Relaxed structures: SrCuSF

In SrCuSF, every S atom was replaced by Se or Te. Each began in the structure of SrCuSF, and the atoms and the lattice relaxed within its symmetry.

SrCuSF (P4/nmm), relaxed in LDA (ABINIT):
{"group": "P4/nmm", "origin": 2, "cell": {"a": 3.845, "c": 8.432}, "sites": [["Cu", "2a", 0.25, 0.75, 0], ["F", "2b", 0.25, 0.75, 0.5], ["S", "2c", 0.25, 0.25, 0.161], ["Sr", "2c", 0.25, 0.25, 0.6705]]}

SrCuSF (P4/nmm), relaxed in MS-B86bl (VASP):
{"group": "P4/nmm", "origin": 2, "cell": {"a": 3.976, "c": 8.734}, "sites": [["Cu", "2a", 0.25, 0.75, 0], ["F", "2b", 0.25, 0.75, 0.5], ["S", "2c", 0.25, 0.25, 0.1576], ["Sr", "2c", 0.25, 0.25, 0.6714]]}

SrCuSF (P4/nmm), relaxed in AM05 (SIESTA):
{"group": "P4/nmm", "origin": 2, "cell": {"a": 3.929, "c": 8.59}, "sites": [["Cu", "2a", 0.25, 0.75, 0], ["F", "2b", 0.25, 0.75, 0.5], ["S", "2c", 0.25, 0.25, 0.1607], ["Sr", "2c", 0.25, 0.25, 0.6715]]}

SrCuSeF (P4/nmm), relaxed in MS-B86bl (VASP):
{"group": "P4/nmm", "origin": 2, "cell": {"a": 4.08, "c": 8.963}, "sites": [["Cu", "2a", 0.25, 0.75, 0], ["F", "2b", 0.25, 0.75, 0.5], ["Se", "2c", 0.25, 0.25, 0.1641], ["Sr", "2c", 0.25, 0.25, 0.6635]]}

SrCuSeF (P4/nmm), relaxed in AM05 (SIESTA):
{"group": "P4/nmm", "origin": 2, "cell": {"a": 4.051, "c": 8.757}, "sites": [["Cu", "2a", 0.25, 0.75, 0], ["F", "2b", 0.25, 0.75, 0.5], ["Se", "2c", 0.25, 0.25, 0.1712], ["Sr", "2c", 0.25, 0.25, 0.6632]]}

SrCuTeF (P4/nmm), relaxed in LDA (ABINIT):
{"group": "P4/nmm", "origin": 2, "cell": {"a": 4.148, "c": 8.896}, "sites": [["Cu", "2a", 0.25, 0.75, 0], ["F", "2b", 0.25, 0.75, 0.5], ["Sr", "2c", 0.25, 0.25, 0.647], ["Te", "2c", 0.25, 0.25, 0.1762]]}

SrCuTeF (P4/nmm), relaxed in MS-B86bl (VASP):
{"group": "P4/nmm", "origin": 2, "cell": {"a": 4.266, "c": 9.312}, "sites": [["Cu", "2a", 0.25, 0.75, 0], ["F", "2b", 0.25, 0.75, 0.5], ["Sr", "2c", 0.25, 0.25, 0.6496], ["Te", "2c", 0.25, 0.25, 0.1682]]}

SrCuTeF (P4/nmm), relaxed in AM05 (SIESTA):
{"group": "P4/nmm", "origin": 2, "cell": {"a": 4.239, "c": 9.043}, "sites": [["Cu", "2a", 0.25, 0.75, 0], ["F", "2b", 0.25, 0.75, 0.5], ["Sr", "2c", 0.25, 0.25, 0.6493], ["Te", "2c", 0.25, 0.25, 0.1771]]}

SrCuSeF (P4/nmm), held on the lattice of SrCuSF, relaxed in r2SCAN (VASP):
{"group": "P4/nmm", "origin": 2, "cell": {"a": 3.939, "c": 8.669}, "sites": [["Cu", "2a", 0.25, 0.75, 0], ["F", "2b", 0.25, 0.75, 0.5], ["Se", "2c", 0.25, 0.25, 0.172], ["Sr", "2c", 0.25, 0.25, 0.6641]]}

SrCuSeF (P4/nmm), held on the lattice of SrCuSF, relaxed in LDA (ABINIT):
{"group": "P4/nmm", "origin": 2, "cell": {"a": 3.844, "c": 8.431}, "sites": [["Cu", "2a", 0.25, 0.75, 0], ["F", "2b", 0.25, 0.75, 0.5], ["Se", "2c", 0.25, 0.25, 0.1739], ["Sr", "2c", 0.25, 0.25, 0.6651]]}

SrCuSeF (P4/nmm), held on the lattice of SrCuSF, relaxed in MS-B86bl (VASP):
{"group": "P4/nmm", "origin": 2, "cell": {"a": 3.976, "c": 8.734}, "sites": [["Cu", "2a", 0.25, 0.75, 0], ["F", "2b", 0.25, 0.75, 0.5], ["Se", "2c", 0.25, 0.25, 0.1684], ["Sr", "2c", 0.25, 0.25, 0.666]]}

SrCuSeF (P4/nmm), held on the lattice of SrCuSF, relaxed in AM05 (SIESTA):
{"group": "P4/nmm", "origin": 2, "cell": {"a": 3.929, "c": 8.59}, "sites": [["Cu", "2a", 0.25, 0.75, 0], ["F", "2b", 0.25, 0.75, 0.5], ["Se", "2c", 0.25, 0.25, 0.1755], ["Sr", "2c", 0.25, 0.25, 0.6656]]}
